Magnetic moments of SrCa3Fe2O6 (Cm)

The starting structure is that of SrCa3Cu2O6 (Cm), with Cu replaced by Fe.

Method
VASP relaxed the atoms and the lattice in PBE+U, with PBE PAW potentials (O, Ca_pv, Fe_pv, Sr_sv), a 520 eV cutoff, Gaussian smearing of 0.05 eV, U = 5.3 eV on Fe d and 4×4×3 k-points along the computed cell's own vectors. r2SCAN was run once at that geometry, with no U, from the same starting spins. The spins are collinear and spin–orbit coupling is left out, so no moment has an orbital part. An atom's moment is the part within a sphere round it, so the atoms' moments needn't add up to the cell's. In a test, such moments on V to Ni lay typically 0.2 to 0.4 μB from measured ordered moments. In a test, a search of spin orders like the one below ended with antiparallel spins for three in four known antiferromagnets, and with parallel ones for seven in eight ferromagnets.

Computing times, on virtual CPUs of a shared server
Method | k-points | Work | Runs | Total CPU time
PBE+U (VASP) | 4×4×3 | 1 cell of 24 atoms, relaxed | 15 | 9.6 h
r2SCAN (VASP) | 4×4×3 | 1 cell of 24 atoms, fixed geometry | 1 | 1.8 h
A total includes any relaxation, mostly from another method's geometry, and further runs for band edges, spin states, other properties or references, whose cells and meshes can differ.

The PBE+U formation energy is against the pure elements, each relaxed by the same method but with no U on Fe. It includes the fitted corrections of Wang et al. (2021) that the Materials Project uses: −0.687 eV for each O and −2.256 eV for each Fe. In a test on known compounds, such values lay typically 0.05 eV per atom from measured enthalpies, and over 0.18 in one case of ten. It doesn't show whether the crystal is stable against other compounds.

Structure
The crystal is monoclinic (Cm). Its 24-atom cell in POSCAR format:
SrCa3Fe2O6
1.0
-6.5525 1.9355 -0.0592
1.7496 0 -6.5929
0 -7.7421 0
O Ca Fe Sr
12 6 4 2
Direct
0.673 0.3938 0.6682
0.6855 0.8912 0.6714
0.3239 0.56 0.831
0.3284 0.0824 0.8321
0.9887 0.5188 0.9972
0.0007 0.0426 0.0002
0.673 0.3938 0.1682
0.6855 0.8912 0.1714
0.3239 0.56 0.331
0.3284 0.0824 0.3321
0.9887 0.5188 0.4972
0.0007 0.0426 0.5002
0.3103 0.3264 0.5776
0.6947 0.1809 0.9237
0.6931 0.6714 0.9233
0.3103 0.3264 0.0776
0.6947 0.1809 0.4237
0.6931 0.6714 0.4233
0.0006 0.0121 0.7502
0.9974 0.4932 0.7494
0.0006 0.0121 0.2502
0.9974 0.4932 0.2494
0.3037 0.8272 0.5759
0.3037 0.8272 0.0759

Spin moments in μB, in the same order of atoms:
PBE+U: −0.05 0.06 −0.05 0.05 0.00 0.00 0.05 −0.06 0.05 −0.05 0.00 0.00 −0.01 0.01 −0.01 0.01 −0.01 0.01 3.68 −3.68 −3.68 3.68 0.00 0.00
r2SCAN: −0.09 0.09 −0.09 0.08 0.00 0.00 0.09 −0.09 0.09 −0.08 0.00 0.00 −0.01 0.01 −0.01 0.01 −0.01 0.01 3.53 −3.54 −3.53 3.54 0.00 0.00

Results
Net spin moment of the 24-atom cell: PBE+U gives 0.00 μB, r2SCAN gives 0.00 μB
Formation energy: PBE+U gives −2.630 eV/atom
Volume: PBE+U gives 13.97 Å³ per atom

In PBE+U the state given has antiparallel spins that cancel, and a gap at the computed k-points. Its spins started with sizes of 5 μB on Fe. The cell was doubled to hold this order. The crystal was first relaxed from a start with parallel spins, and two other patterns of signs were then tried at that geometry. The lower lay 45 meV per atom of Fe below the first state, so it was relaxed in its turn and is the one given. The first had parallel spins, with a net moment of 16.00 μB for this cell. An order that wasn't tried may lie lower. The relaxation kept the symmetry of the atoms and their starting spins. Any distortions of under 0.02 Å were then averaged out.